Computed properties of Ga2Al2SiGeO10 (P1)

This crystal was derived from GaAlGeO5 (Pc; itself made from Al2SiO5 by substitution) by replacing 50% of the Ge by Si in an ordered pattern.

The geometry is from PBE (420 eV cutoff). Single-point runs followed with the hybrid HSEsol.

Computing times, on virtual CPUs of a shared Intel Xeon (Granite Rapids) server
Method | k-points | One run
PBE | 4×3×3 | 3.9 min on 2 CPUs
r2SCAN | 4×3×3 | 1.8 min on 2 CPUs
HSEsol | 2×2×2 | 5 min on 4 CPUs
One run is the wall time to compute the 32-atom cell from scratch, at fixed geometry with those k-points, plus any analysis of its bands, orbitals and charges, which differs between methods.

Method | Band gap (eV) | Formation energy (eV/atom) | Volume per atom (Å³) | Harmonic-mean electron mass (m_e)
PBE | 3.33 | −2.322 | 12.03 | 0.382
HSEsol | 5.04 | n/a | n/a | n/a

In PBE the gap is direct; the valence edge is mainly O p.

The crystal is triclinic (P1). Its primitive cell in extended XYZ format, in Å:
32
Lattice="5.7516 -0.0091 -0.0018 -0.0126 8.1215 0.0906 -0.0026 0.0919 8.2418" pbc="T T T"
O 4.324 0.219 5.174
O 4.302 3.89 3.145
O 4.415 4.219 7.128
O 4.366 8.035 1.276
O 1.475 3.929 3.162
O 1.425 0.181 5.142
O 1.344 0.031 1.239
O 1.332 4.299 7.106
O 2.825 2.811 0.829
O 2.883 1.234 7.532
O 5.701 6.996 3.376
O 5.73 5.347 5.047
O 2.911 2.549 5.285
O 2.94 1.507 2.996
O 0.057 6.821 7.163
O 0.053 5.487 1.135
O 5.712 2.727 5.265
O 5.677 1.445 3.037
O 2.84 6.704 7.184
O 2.812 5.513 1.12
Al 1.379 5.957 8.139
Al 4.288 2.046 4.152
Al 5.723 7.173 5.329
Al 2.853 0.994 1.213
Ga 1.463 2.055 4.12
Ga 4.375 6.271 0.131
Ga 0.008 5.115 3.024
Ga 2.893 3.13 7.105
Si 5.714 4.129 6.152
Si 5.748 0.052 2.128
Ge 2.859 0.126 6.174
Ge 2.885 4.017 2.098